Relaxed structures: MgTiRhGa

In MgTiRhGa, every Ga atom was replaced by Al, In or Tl. Each began in the structure of MgTiRhGa, and the atoms and the lattice relaxed within its symmetry.

MgTiRhGa (F-43m), relaxed in WC (GPAW):
{"group": "F-43m", "cell": {"a": 6.194}, "sites": [["Ga", "4d", 0.25, 0.25, 0.75], ["Mg", "4a", 0, 0, 0], ["Rh", "4b", 0, 0, 0.5], ["Ti", "4c", 0.25, 0.25, 0.25]]}

MgTiRhGa (F-43m), relaxed in TM (VASP):
{"group": "F-43m", "cell": {"a": 6.189}, "sites": [["Ga", "4d", 0.25, 0.25, 0.75], ["Mg", "4a", 0, 0, 0], ["Rh", "4b", 0, 0, 0.5], ["Ti", "4c", 0.25, 0.25, 0.25]]}

MgTiRhGa (F-43m), relaxed in LAK (VASP):
{"group": "F-43m", "cell": {"a": 6.267}, "sites": [["Ga", "4d", 0.25, 0.25, 0.75], ["Mg", "4a", 0, 0, 0], ["Rh", "4b", 0, 0, 0.5], ["Ti", "4c", 0.25, 0.25, 0.25]]}

MgTiRhGa (F-43m), relaxed in LDA (SIESTA):
{"group": "F-43m", "cell": {"a": 6.128}, "sites": [["Ga", "4d", 0.25, 0.25, 0.75], ["Mg", "4a", 0, 0, 0], ["Rh", "4b", 0, 0, 0.5], ["Ti", "4c", 0.25, 0.25, 0.25]]}

MgTiRhAl (F-43m), relaxed in WC (GPAW):
{"group": "F-43m", "cell": {"a": 6.216}, "sites": [["Al", "4d", 0.25, 0.25, 0.75], ["Mg", "4a", 0, 0, 0], ["Rh", "4b", 0, 0, 0.5], ["Ti", "4c", 0.25, 0.25, 0.25]]}

MgTiRhAl (F-43m), relaxed in TM (VASP):
{"group": "F-43m", "cell": {"a": 6.214}, "sites": [["Al", "4d", 0.25, 0.25, 0.75], ["Mg", "4a", 0, 0, 0], ["Rh", "4b", 0, 0, 0.5], ["Ti", "4c", 0.25, 0.25, 0.25]]}

MgTiRhAl (F-43m), relaxed in LAK (VASP):
{"group": "F-43m", "cell": {"a": 6.279}, "sites": [["Al", "4d", 0.25, 0.25, 0.75], ["Mg", "4a", 0, 0, 0], ["Rh", "4b", 0, 0, 0.5], ["Ti", "4c", 0.25, 0.25, 0.25]]}

MgTiRhIn (F-43m), relaxed in WC (GPAW):
{"group": "F-43m", "cell": {"a": 6.402}, "sites": [["In", "4d", 0.25, 0.25, 0.75], ["Mg", "4a", 0, 0, 0], ["Rh", "4b", 0, 0, 0.5], ["Ti", "4c", 0.25, 0.25, 0.25]]}

MgTiRhIn (F-43m), relaxed in TM (VASP):
{"group": "F-43m", "cell": {"a": 6.411}, "sites": [["In", "4d", 0.25, 0.25, 0.75], ["Mg", "4a", 0, 0, 0], ["Rh", "4b", 0, 0, 0.5], ["Ti", "4c", 0.25, 0.25, 0.25]]}

MgTiRhIn (F-43m), relaxed in LAK (VASP):
{"group": "F-43m", "cell": {"a": 6.512}, "sites": [["In", "4d", 0.25, 0.25, 0.75], ["Mg", "4a", 0, 0, 0], ["Rh", "4b", 0, 0, 0.5], ["Ti", "4c", 0.25, 0.25, 0.25]]}

MgTiRhIn (F-43m), relaxed in LDA (SIESTA):
{"group": "F-43m", "cell": {"a": 6.348}, "sites": [["In", "4d", 0.25, 0.25, 0.75], ["Mg", "4a", 0, 0, 0], ["Rh", "4b", 0, 0, 0.5], ["Ti", "4c", 0.25, 0.25, 0.25]]}

MgTiRhTl (F-43m), relaxed in WC (GPAW):
{"group": "F-43m", "cell": {"a": 6.453}, "sites": [["Mg", "4a", 0, 0, 0], ["Rh", "4b", 0, 0, 0.5], ["Ti", "4c", 0.25, 0.25, 0.25], ["Tl", "4d", 0.25, 0.25, 0.75]]}

MgTiRhTl (F-43m), relaxed in TM (VASP):
{"group": "F-43m", "cell": {"a": 6.459}, "sites": [["Mg", "4a", 0, 0, 0], ["Rh", "4b", 0, 0, 0.5], ["Ti", "4c", 0.25, 0.25, 0.25], ["Tl", "4d", 0.25, 0.25, 0.75]]}

MgTiRhTl (F-43m), relaxed in LAK (VASP):
{"group": "F-43m", "cell": {"a": 6.566}, "sites": [["Mg", "4a", 0, 0, 0], ["Rh", "4b", 0, 0, 0.5], ["Ti", "4c", 0.25, 0.25, 0.25], ["Tl", "4d", 0.25, 0.25, 0.75]]}

MgTiRhTl (F-43m), relaxed in LDA (SIESTA):
{"group": "F-43m", "cell": {"a": 6.403}, "sites": [["Mg", "4a", 0, 0, 0], ["Rh", "4b", 0, 0, 0.5], ["Ti", "4c", 0.25, 0.25, 0.25], ["Tl", "4d", 0.25, 0.25, 0.75]]}

MgTiRhAl (F-43m), held on the lattice of MgTiRhGa, relaxed in r2SCAN (VASP):
{"group": "F-43m", "cell": {"a": 6.202}, "sites": [["Al", "4d", 0.25, 0.25, 0.75], ["Mg", "4a", 0, 0, 0], ["Rh", "4b", 0, 0, 0.5], ["Ti", "4c", 0.25, 0.25, 0.25]]}

MgTiRhAl (F-43m), held on the lattice of MgTiRhGa, relaxed in PBEsol (Quantum ESPRESSO):
{"group": "F-43m", "cell": {"a": 6.178}, "sites": [["Al", "4d", 0.25, 0.25, 0.75], ["Mg", "4a", 0, 0, 0], ["Rh", "4b", 0, 0, 0.5], ["Ti", "4c", 0.25, 0.25, 0.25]]}

MgTiRhAl (F-43m), held on the lattice of MgTiRhGa, relaxed in WC (GPAW):
{"group": "F-43m", "cell": {"a": 6.194}, "sites": [["Al", "4d", 0.25, 0.25, 0.75], ["Mg", "4a", 0, 0, 0], ["Rh", "4b", 0, 0, 0.5], ["Ti", "4c", 0.25, 0.25, 0.25]]}

MgTiRhAl (F-43m), held on the lattice of MgTiRhGa, relaxed in TM (VASP):
{"group": "F-43m", "cell": {"a": 6.188}, "sites": [["Al", "4d", 0.25, 0.25, 0.75], ["Mg", "4a", 0, 0, 0], ["Rh", "4b", 0, 0, 0.5], ["Ti", "4c", 0.25, 0.25, 0.25]]}

MgTiRhAl (F-43m), held on the lattice of MgTiRhGa, relaxed in LAK (VASP):
{"group": "F-43m", "cell": {"a": 6.268}, "sites": [["Al", "4d", 0.25, 0.25, 0.75], ["Mg", "4a", 0, 0, 0], ["Rh", "4b", 0, 0, 0.5], ["Ti", "4c", 0.25, 0.25, 0.25]]}

MgTiRhAl (F-43m), held on the lattice of MgTiRhGa, relaxed in LDA (SIESTA):
{"group": "F-43m", "cell": {"a": 6.129}, "sites": [["Al", "4d", 0.25, 0.25, 0.75], ["Mg", "4a", 0, 0, 0], ["Rh", "4b", 0, 0, 0.5], ["Ti", "4c", 0.25, 0.25, 0.25]]}
